Crystal record: Ag2In2Te3S (C2)

Ag2In2Te3S was modelled from AgInTe2 (I-42d) by replacing 25% of the Te by S in an ordered pattern.

The geometry is from r2SCAN (VASP, 450 eV cutoff) under symmetry constraints. Single-point runs followed with the hybrid HSE06@PBE (GPAW). Values from PBEsol (VASP) follow a separate relaxation.

Computing times, on virtual CPUs of a shared Intel Xeon server
Method | k-points | One run
r2SCAN (VASP) | 6×6×6 | not given
r2SCAN (GPAW) | 6×6×6 | 11 min on 8 CPUs
PBEsol (VASP) | 6×6×6 | not given
revTPSS (VASP) | 6×6×6 | not given
HSE06@PBE (GPAW) | 3×3×3 | 3.5 min on 4 CPUs
One run is the wall time to compute the 8-atom cell from scratch, at fixed geometry with those k-points, plus any analysis of its bands, orbitals and charges, which differs between methods.

Spin-orbit coupling is left out of the properties listed below, though the crystal holds Te. The formation energy's elemental references include the S8 molecule.

The crystal is monoclinic, C2 (No. 5), with a = 13.849 Å, b = 6.393 Å, c = 6.320 Å, β = 116.1°. Its sites are Ag 4c (0.3873, 0.393, 0.167); In 4c (0.1209, 0.359, 0.383); S 2b (0, 0.141, 1/2); Te 4c (0.2491, 0.116, 0.239), 2a (0, 0.623, 0). In has 1 S at 2.53 and 3 Te at 2.80 to 2.82 Å; Ag has 1 S at 2.55 and 3 Te at 2.78 to 2.82 Å.

At 0 K, the machine-learned potential PET-MAD-S 1.6 finds no imaginary vibration in a supercell of 64 atoms. Its r2SCAN energy of mixing from AgInTe2 and AgInS2 in the I-42d structure is +16 meV/atom.

Property | r2SCAN | HSE06@PBE | PBEsol
Band gap (eV) | 0.57 | 0.93 | 0.11
Formation energy (eV/atom) | −0.412 | n/a | −0.260
Volume per atom (Å³) | 31.40 | n/a | 30.42
Harmonic-mean electron mass (m_e) | 0.075 | n/a | n/a
Harmonic-mean hole mass (m_e) | 0.18 | n/a | n/a

In r2SCAN the gap is direct; the valence edge is mainly Te p and Ag d.